Relaxed structures: MoReTe4

In MoReTe4, every Mo atom was replaced by Ti, Nb, Ta or W. Each began in the structure of MoReTe4, and the atoms and the lattice relaxed within its symmetry.

MoReTe4 (Pmmn), unstable to distortion according to a learned potential, relaxed in r2SCAN+rVV10 (VASP):
{"group": "Pmmn", "origin": 2, "cell": {"a": 3.416, "b": 14.617, "c": 6.25}, "sites": [["Mo", "2a", 0.25, 0.25, 0.4781], ["Re", "2b", 0.25, 0.75, 0.1231], ["Te", "4e", 0.25, 0.1403, 0.103], ["Te", "4e", 0.25, 0.6141, 0.4027]]}

TiReTe4 (Pmmn), relaxed in r2SCAN+rVV10 (VASP):
{"group": "Pmmn", "origin": 2, "cell": {"a": 3.582, "b": 13.881, "c": 6.309}, "sites": [["Re", "2b", 0.25, 0.75, 0.0873], ["Te", "4e", 0.25, 0.126, 0.0799], ["Te", "4e", 0.25, 0.6199, 0.4094], ["Ti", "2a", 0.25, 0.25, 0.4288]]}

TaReTe4 (Pmmn), relaxed in r2SCAN+rVV10 (VASP):
{"group": "Pmmn", "origin": 2, "cell": {"a": 3.581, "b": 14.225, "c": 6.179}, "sites": [["Re", "2b", 0.25, 0.75, 0.0899], ["Ta", "2a", 0.25, 0.25, 0.4216], ["Te", "4e", 0.25, 0.1264, 0.0774], ["Te", "4e", 0.25, 0.6203, 0.4094]]}

WReTe4 (Pmmn), unstable to distortion according to a learned potential, relaxed in r2SCAN+rVV10 (VASP):
{"group": "Pmmn", "origin": 2, "cell": {"a": 3.407, "b": 14.665, "c": 6.282}, "sites": [["Re", "2b", 0.25, 0.75, 0.1225], ["Te", "4e", 0.25, 0.1417, 0.1086], ["Te", "4e", 0.25, 0.6139, 0.3989], ["W", "2a", 0.25, 0.25, 0.4847]]}
